Relaxed structures: Y2Si2O7

In Y2Si2O7, one Si atom in 6 was replaced by Al, Ge or Sb. All runs used one cell of 33 atoms, in which the atoms and the lattice relaxed.

Ge substituting for Si in Y2Si2O7 (C2/m), 1 in 6, relaxed in PBEsol (Quantum ESPRESSO):
33
Lattice="3.5847 4.6829 -4.6687 6.2551 0.7753 4.6741 0.8846 -6.2405 -4.6741" pbc="T T T"
Si 3.785 -2.452 -7.416
O 4.751 -1.19 -6.966
Si 5.727 0.085 -6.602
O 3.267 -3.128 -6.012
O 6.991 -0.474 -5.716
O 4.857 1.159 -5.716
Y 7.249 -2.44 -4.71
Y 2.892 0.896 -4.71
Y 8.51 0.894 -4.653
Y 5.781 2.983 -4.653
O 5.288 -2.702 -3.636
O 3.151 -1.067 -3.636
O 8.802 -1.075 -3.643
O 3.804 2.751 -3.643
O 2.637 -3.951 -3.347
O 6.822 1.516 -3.322
Si 4.397 -1.652 -2.734
O 5.36 -0.394 -2.305
Si 6.327 0.869 -1.906
O 3.884 -2.322 -1.337
O 8.067 3.142 -1.339
O 6.869 -3.437 -0.985
O 2.029 0.268 -0.985
O 7.587 0.294 -1.023
O 5.443 1.936 -1.023
Y 7.844 -1.657 0.04
Y 3.492 1.674 0.04
O 5.859 -1.967 1.038
O 3.711 -0.322 1.038
O 7.477 2.372 1.234
Si 4.971 -0.902 1.912
O 5.94 0.363 2.265
Ge 6.965 1.702 2.752

Sb substituting for Si in Y2Si2O7 (C2/m), 1 in 6, spin-polarized, relaxed in PBEsol (Quantum ESPRESSO):
33
Lattice="3.6068 4.6429 -4.6185 6.3898 0.8151 4.7439 0.8422 -6.2401 -4.715" pbc="T T T"
Si 3.805 -2.501 -7.396
O 4.832 -1.267 -6.985
Si 5.784 0.004 -6.565
O 3.321 -3.144 -5.97
O 4.872 1.067 -5.707
O 7.047 -0.485 -5.634
Y 2.897 0.874 -4.727
Y 7.339 -2.431 -4.645
Y 8.595 0.901 -4.572
Y 5.804 2.866 -4.603
O 5.362 -2.615 -3.609
O 3.171 -1.062 -3.609
O 3.818 2.688 -3.621
O 8.95 -1.063 -3.547
O 2.69 -3.965 -3.343
O 6.929 1.46 -3.241
Si 4.436 -1.611 -2.695
O 5.37 -0.352 -2.189
Si 6.405 0.862 -1.812
O 3.929 -2.341 -1.323
O 8.287 3.261 -1.235
O 2.352 0.236 -0.989
O 5.575 1.992 -0.962
O 6.989 -3.423 -0.868
O 7.679 0.302 -0.931
Y 8.024 -1.666 0.102
Y 3.661 1.642 0.204
O 5.917 -1.792 1.034
O 3.477 -0.458 1.151
O 7.639 2.383 1.326
O 5.381 0.777 1.843
Si 4.886 -0.829 1.868
Sb 7.033 1.415 2.856
